Tetragonal Mg2Zr2Sc from first principles

Mg2Zr2Sc was built from Mg2Hf2Ti (I4/mmm) by replacing Ti by Sc, then replacing Hf by Zr.

Method
r2SCAN: meta-GGA DFT (VASP), gave the structure
PBEsol: plane-wave DFT (VASP), relaxed for itself
SevenNet-0: machine-learned potential, relaxed for itself

Computing times, on virtual CPUs of a shared Intel Xeon server
Method | k-points | One run
r2SCAN (VASP) | 11×11×11 | 5.1 min on 1 CPU
PBEsol (VASP) | 11×11×11 | 1.9 min on 1 CPU
SevenNet-0 | n/a | under 1 s on 1 CPU
One run is the wall time to compute the 5-atom cell from scratch, at fixed geometry with those k-points, plus any analysis of its bands, orbitals and charges, which differs between methods.

The density of states is a broadened average over interpolated bands, and can be 20% or more from the value at the Fermi level itself.

Structure
{"space_group": "I4/mmm (No. 139)", "abc_angstrom": [3.186, 3.186, 22.45], "angles": [90, 90, 90], "sites": [["Mg", "4e", 0, 0, 0.2021], ["Sc", "2a", 0, 0, 0], ["Zr", "4e", 0, 0, 0.3982]]}

Properties
Property | Method and value
Formation energy (eV/atom) | r2SCAN gives −0.003, PBEsol gives −0.004, SevenNet-0 gives 0.058
Volume per atom (Å³) | r2SCAN gives 22.79, PBEsol gives 22.08, SevenNet-0 gives 23.13
Bulk modulus (GPa) | r2SCAN gives 64, PBEsol gives 64, SevenNet-0 gives 67
Density of states at E_F (states/eV per atom) | r2SCAN gives 0.87, PBEsol gives 0.86
Shear modulus (GPa) | r2SCAN gives 34, PBEsol gives 35, SevenNet-0 gives 11
Debye temperature from elasticity (K) | r2SCAN gives 340, PBEsol gives 342, SevenNet-0 gives 195
Highest phonon at Γ (cm⁻¹) | PBEsol gives 253, SevenNet-0 gives 206

It has no band gap in r2SCAN, and the states at the Fermi level are mainly Zr d.

Stability
At 0 K, PBEsol finds no imaginary vibration at the zone centre.